Crystal record: Mg2Pt (P6222)

This crystal was built from Mg2Ni (P6222) by replacing Ni by Pt.

How was it computed?
The geometry is from PBEsol (VASP, 500 eV cutoff) under symmetry constraints. Values from the machine-learned potential PET-OMat-S follow a separate relaxation.

Computing times, on virtual CPUs of a shared server
Method | k-points | One run
PBEsol (VASP) | 8×8×3 | 2.4 min on 2 CPUs
SCAN (VASP) | 8×8×3 | 28 min on 4 CPUs
PET-OMat-S | n/a | under 1 s on 1 CPU
One run is the wall time to compute the 18-atom cell from scratch, at fixed geometry with those k-points, plus any analysis of its bands, orbitals and charges, which differs between methods.

The density of states is a broadened average over interpolated bands, and can be 20% or more from the value at the Fermi level itself.

Where are the atoms?
The crystal is hexagonal (P6222). Its primitive cell in extended XYZ format, in Å:
18
Lattice="5.4087 0 0 -2.7044 4.6841 0 0 0 13.2257" pbc="T T T"
Mg 2.704 0 1.577
Mg 1.352 2.342 5.985
Mg -1.352 2.342 10.394
Mg 2.704 0 11.649
Mg 1.352 2.342 2.832
Mg -1.352 2.342 7.24
Mg 0 1.538 0
Mg 4.077 0.769 4.409
Mg 1.332 0.769 8.817
Mg 1.373 3.915 8.817
Mg -1.373 3.915 4.409
Mg 2.704 3.146 0
Pt 0 0 2.204
Pt 0 0 6.613
Pt 0 0 11.021
Pt -1.352 2.342 2.204
Pt 2.704 0 6.613
Pt 1.352 2.342 11.021

What does the calculation predict?
Method | Formation energy (eV/atom) | Volume per atom (Å³) | Bulk modulus (GPa) | Density of states within 0.4 eV of E_F (states/eV per atom)
PBEsol | −0.659 | 18.62 | n/a | 0.35
PET-OMat-S | −0.676 | 19.15 | 77 | n/a

It has no band gap in PBEsol, and the states at the Fermi level are mainly Pt d and Pt p. The force field EAM has no result, as it relaxes the crystal to another structure.

What is known of its stability?
At 0 K, PET-OMat-S finds no imaginary vibration in a supercell of 72 atoms.